NbCrSi (P3m1)

This crystal was modelled from NbCrC (P3m1; itself made from Nb2C by substitution) by replacing C by Si.

How was it computed?
The geometry is from PBEsol (VASP, 520 eV cutoff) under symmetry constraints.

Computing times, on virtual CPUs of a shared server
Method | k-points | One run
PBEsol (VASP) | 11×11×7 | 28 s on 1 CPU
One run is the wall time to compute the 3-atom cell from scratch, at fixed geometry with those k-points, plus any analysis of its bands, orbitals and charges, which differs between methods.

The cell's proportions changed by 23% as it relaxed. PBEsol: This metal's shear constants change too much with the k-mesh or smearing to give. The properties listed below are for a state with no moment on Cr. The plasma energy is the unscreened one, from the bands' slopes on the Fermi surface, which was sampled on a fine grid of its own, and not on the k-mesh. It is not the plasmon's energy, which is shifted by transitions between bands. Among metals that have been measured, Drude fits to optical data mostly come within 10% of such values for simple and noble metals. They are up to about 40% lower for transition metals and their compounds, and lower still for strongly correlated ones. The mean over directions is a root mean square. The product ρλ of resistivity and mean free path follows from the Fermi surface alone, which was sampled on a fine grid of its own, and not on the k-mesh. It assumes one mean free path λ for all electrons, and gives neither ρ nor λ by itself. The smaller it is, the less resistivity a thin film's or wire's surfaces add. As a guide to real films it is rough: among metals that have been measured, fits to resistivity against thickness match it for some, and are larger for most, at times tenfold. The mean over directions is a harmonic one.

Where are the atoms?
data_NbCrSi
_symmetry_space_group_name_H-M 'P3m1'
_symmetry_Int_Tables_number 156
_cell_length_a 3.01
_cell_length_b 3.01
_cell_length_c 5.6
_cell_angle_alpha 90
_cell_angle_beta 90
_cell_angle_gamma 120
loop_
_atom_site_label
_atom_site_fract_x
_atom_site_fract_y
_atom_site_fract_z
Si1 0 0 0.9794
Cr1 0.6667 0.3333 0.6758
Nb1 0.3333 0.6667 0.3448

What does the calculation predict?
Property | PBEsol
Formation energy (eV/atom) | 0.171
Volume per atom (Å³) | 14.64
Drude plasma energy (mean over directions), in eV | 4.42
Resistivity times mean free path, ρλ (mean over directions), in 10⁻¹⁶ Ω m² | 9.4

It has no band gap in PBEsol, and the states at the Fermi level are mainly Cr d and Nb d. The machine-learned potential SevenNet-l3i5 has no result, as it relaxes the crystal to another structure.

What is known of its stability?
In PBEsol it is unstable against its elements.